Relaxed structures: Pd5Cu2

Shear strain was applied to Pd5Cu2 between [100] and [010]. The strain is the decrease of the right angle between them, in hundredths of a radian. Indices refer to the conventional cell of the ordered crystal (C2/m). On the cubic axes of the simpler crystal in which Cu and Pd aren't told apart, [010] is of the type <110> and [100] is of the type <611>. Only the atoms relaxed in the strained cells.

Pd5Cu2 (C2/m), +1.8% shear strain between [100] and [010], relaxed in PBE (VASP):
{"group": "P-1", "cell": {"a": 2.762, "b": 6.014, "c": 6.703, "alpha": 110.92, "beta": 90.38, "gamma": 102.24}, "sites": [["Cu", "2i", 0.2855, 0.5726, 0.8625], ["Pd", "1a", 0, 0, 0], ["Pd", "2i", 0.1442, 0.2871, 0.4211], ["Pd", "2i", 0.4204, 0.8405, 0.2789]]}

Pd5Cu2 (C2/m), +3.6% shear strain between [100] and [010], relaxed in PBE (VASP):
{"group": "P-1", "cell": {"a": 2.762, "b": 5.991, "c": 6.703, "alpha": 110.92, "beta": 90.76, "gamma": 101.26}, "sites": [["Cu", "2i", 0.285, 0.5726, 0.8627], ["Pd", "1a", 0, 0, 0], ["Pd", "2i", 0.1448, 0.2871, 0.421], ["Pd", "2i", 0.4204, 0.8405, 0.279]]}

Pd5Cu2 (C2/m), +5.4% shear strain between [100] and [010], relaxed in PBE (VASP):
{"group": "P-1", "cell": {"a": 2.762, "b": 5.967, "c": 6.703, "alpha": 110.92, "beta": 91.13, "gamma": 100.27}, "sites": [["Cu", "2i", 0.2845, 0.5727, 0.8629], ["Pd", "1a", 0, 0, 0], ["Pd", "2i", 0.1455, 0.2871, 0.4207], ["Pd", "2i", 0.4203, 0.8404, 0.2792]]}
